Computed properties of RuAlCo (Pmm2)

RuAlCo was modelled from RuIrCo (Pmm2; itself made from Ir by substitution) by replacing Ir by Al.

How was it computed?
VASP relaxed the cell in r2SCAN, with PBE PAW potentials (Al, Co, Ru_pv), a 500 eV cutoff, Gaussian smearing of 0.1 eV. A copy was also relaxed with PBEsol (VASP) and the machine-learned potential PET-OMat-S.

Computing times, on virtual CPUs of a shared Intel Xeon server
Method | k-points | One run
r2SCAN (VASP) | 14×10×5 | not given
PBEsol (VASP) | 14×10×5 | not given
PET-OMat-S | n/a | under 1 s on 1 CPU
PBEsol+DMFT (w2dynamics) | 12×12×4 | 13 min on 16 CPUs
One run is the wall time to compute the 6-atom cell from scratch, at fixed geometry with those k-points, plus any analysis of its bands, orbitals and charges, which differs between methods. DMFT's k-points and times are for primitive cells, which can have fewer atoms, and one run covers its bands and all the iterations of its loop.

The cell's proportions changed by 55% as it relaxed. To within 0.02 Å, the relaxed crystal has the higher symmetry P4mm. In a test of crystals so near a higher symmetry, about one in twenty had stopped over 1 meV per atom short of its minimum. r2SCAN tends to overstate a metal's moments. Optical values are for the mean permittivity over polarisations, from direct transitions, broadened by 0.1 eV or more, and lack excitons, local fields and phonons. They have a k-mesh of their own (22×16×8), which can leave them a few per cent off. Free electrons have Gaussian fillings of 0.2 eV here, and an assumed damping of 0.1 eV. In tests on known metals, the reflectance of orange or red light was typically 5 points off, but up to 30 in coloured ones such as copper and gold. Bulk RuAlCo was computed with parallel spins. At its relaxed geometry under PBEsol, the lower of two antiparallel starts ends about 15 meV per magnetic atom lower, so the moment, gap and stability given are not the ground state's. That test may not hold for r2SCAN, which finds much larger moments.

Where are the atoms?
The crystal is orthorhombic, Pmm2 (No. 25), with a = 2.827 Å, b = 2.831 Å, c = 9.202 Å. Its sites are Co 1d (1/2, 1/2, 0.816), 1d (1/2, 1/2, 0.505); Ru 1a (0, 0, 0.990), 1d (1/2, 1/2, 0.175); Al 1a (0, 0, 0.660), 1a (0, 0, 0.354).

What does the calculation predict?
Formation energy (eV/atom): r2SCAN gives −0.330, PBEsol gives −0.328, PET-OMat-S gives −0.317
Spin moment per atom (μB): r2SCAN gives 0.33, PBEsol gives 0.21
Volume per atom (Å³): r2SCAN gives 12.27, PBEsol gives 12.07, PET-OMat-S gives 12.46
Reflectance at 589 nm (%): r2SCAN gives 61.3, PBEsol gives 64.2

It has no band gap in r2SCAN, and the states at the Fermi level are mainly Ru d and Co d. Dynamical mean-field theory (PBEsol+DMFT in w2dynamics; U = 7.3 eV and J = 0.88 eV on Co d; U = 4.7 eV and J = 0.62 eV on Ru d) describes the paramagnet at 600 K. Such results depend on U and J. The paramagnet is a metal whose quasiparticles are damped, so its mass enhancement is rough. It has a mass enhancement of 1.9 and no large unscreened d moment.

What is known of its stability?
At 0 K, PET-OMat-S finds it unstable, with imaginary vibration in a supercell of 24 atoms (down to 56i cm⁻¹).